Nb16CuPt (Cmmm)

Nb16CuPt was modelled from Nb8Pd (Fmmm) by replacing Pd by Pt, then replacing 50% of the Pt by Cu in an ordered pattern.

Structure relaxed by r2SCAN in our DFT code. Also run on that structure: the hybrid HSE06 (our DFT code). Relaxed separately: PBEsol (our DFT code).

Computing times, on virtual CPUs of a shared AMD EPYC server
Method | k-points | One run
r2SCAN (our DFT code) | 8×4×4 | 76 s on 2 CPUs
r2SCAN (VASP) | 8×4×4 | not given
PBEsol (our DFT code) | 8×4×4 | 96 s on 1 CPU
r2SCAN+SOC (our DFT code) | 8×4×4 | 98 s on 8 CPUs
SCAN+rVV10 (VASP) | 8×4×4 | not given
HSE06 (our DFT code) | 8×4×4 | 88 s on 12 CPUs
One run is the wall time to compute the 18-atom cell from scratch, at fixed geometry with those k-points, plus any analysis of its bands, orbitals and charges, which differs between methods.

HSE06 tends to make a metal's bands too wide and its moments too large, so a GGA is often nearer to measurement. The density of states is a broadened average over interpolated bands, and can be 20% or more from the value at the Fermi level itself.

The crystal is orthorhombic (Cmmm). Its primitive cell in POSCAR format:
Nb16CuPt
1.0
4.5978 0 0
0 -4.9639 -6.899
0 4.9639 -6.899
Nb Cu Pt
16 1 1
Direct
0.5 0.1643 0.8357
0 0.6641 0.3359
0 0.3359 0.6641
0.5 0.8357 0.1643
0.5 0.1619 0.1619
0 0.6642 0.6642
0 0.3358 0.3358
0.5 0.8381 0.8381
0 0.6717 0.0007
0.5 0.168 0.4984
0 0.3283 0.9993
0.5 0.832 0.5016
0.5 0.4984 0.168
0 0.0007 0.6717
0.5 0.5016 0.832
0 0.9993 0.3283
0 0 0
0.5 0.5 0.5

Formation energy (eV/atom): r2SCAN gives −0.057, PBEsol gives −0.050
Volume per atom (Å³): r2SCAN gives 17.50, PBEsol gives 17.05
Bulk modulus (GPa): PBEsol gives 191
Density of states within 0.4 eV of E_F (states/eV per atom): r2SCAN gives 0.94, HSE06 gives 0.79, PBEsol gives 0.96
Shear modulus (GPa): PBEsol gives 58
Debye temperature from elasticity (K): PBEsol gives 322

It has no band gap in r2SCAN, and the states at the Fermi level are mainly Nb d. It has none in HSE06 either. The machine-learned potential PET-OMat-S disagrees on the shear modulus, giving 36 GPa.

At 0 K, PBEsol finds no imaginary vibration at the zone centre.